Mg3CdHgSeTe4 (Cm)

This crystal was built from Cd4HgSeTe4 (Imm2; itself made from CdTe by substitution) by replacing 75% of the Cd by Mg in an ordered pattern.

How was it computed?
Structure relaxed by HSE06 in our DFT code. Relaxed separately: r2SCAN (our DFT code) and the machine-learned potential MACE-MPA-0+D3(BJ).

Computing times, on virtual CPUs of a shared AMD EPYC server
Method | k-points | One run
HSE06 (our DFT code) | 3×3×3 | 2 min on 2 CPUs
r2SCAN (our DFT code) | 5×5×5 | 2.6 min on 2 CPUs
LAK (VASP) | 5×5×5 | not given
MACE-MPA-0+D3(BJ) | n/a | under 1 s on 1 CPU
One run is the wall time to compute the 10-atom cell from scratch, at fixed geometry with those k-points, plus any analysis of its bands, orbitals and charges, which differs between methods. Semilocal runs correct the energies, forces and stresses of HSE06 (our DFT code) for a coarse k-mesh, and a single run's time leaves them out.

Spin-orbit coupling is left out of the properties listed below, though the crystal holds Hg and Te. The HSE06 k-mesh is coarse, which can put its gap about 0.1 eV off.

Where are the atoms?
data_Mg3CdHgSeTe4
_symmetry_space_group_name_H-M 'Cm'
_symmetry_Int_Tables_number 8
_cell_length_a 23.606
_cell_length_b 4.55
_cell_length_c 6.371
_cell_angle_alpha 90
_cell_angle_beta 105.66
_cell_angle_gamma 90
loop_
_atom_site_label
_atom_site_fract_x
_atom_site_fract_y
_atom_site_fract_z
Se1 0.9998 0 0.7568
Cd1 0.7012 0 0.6979
Mg1 0.0922 0 0.0832
Mg2 0.9074 0 0.8989
Mg3 0.2999 0 0.2975
Te1 0.1971 0 0.9566
Te2 0.5979 0 0.3437
Te3 0.4007 0 0.1469
Te4 0.8044 0 0.553
Hg1 0.4995 0 0.5154

What is known of its stability?
At 0 K, PBEsol in our DFT code finds no imaginary vibration at the zone centre. Its HSE06 energy of mixing from Cd4HgSeTe4 and Mg4HgSeTe4 in the Imm2 structure is −3 meV/atom.

What does the calculation predict?
Property | HSE06 | r2SCAN | MACE-MPA-0+D3(BJ)
Band gap (eV) | 1.88 | 1.49 | n/a
Formation energy (eV/atom) | −0.832 | −0.824 | −0.621
Volume per atom (Å³) | 32.95 | 32.96 | 32.66
Bulk modulus (GPa) | 39 | 40 | 40
Harmonic-mean electron mass (m_e) | n/a | 0.177 | n/a

In HSE06 the gap is direct. LDA in the program GPAW disagrees on the band gap, giving 0.90 eV.